Relaxed structures: InAlP2

In InAlP2, every In atom was replaced by Ga or Sb. Each began in the structure of InAlP2, and the atoms and the lattice relaxed within its symmetry.

GaAlP2 (P-4m2), held on the lattice of InAlP2, relaxed in PBE (VASP):
{"group": "P-4m2", "cell": {"a": 4.044, "c": 5.731}, "sites": [["Al", "1a", 0, 0, 0], ["Ga", "1c", 0.5, 0.5, 0.5], ["P", "2g", 0, 0.5, 0.7522]]}
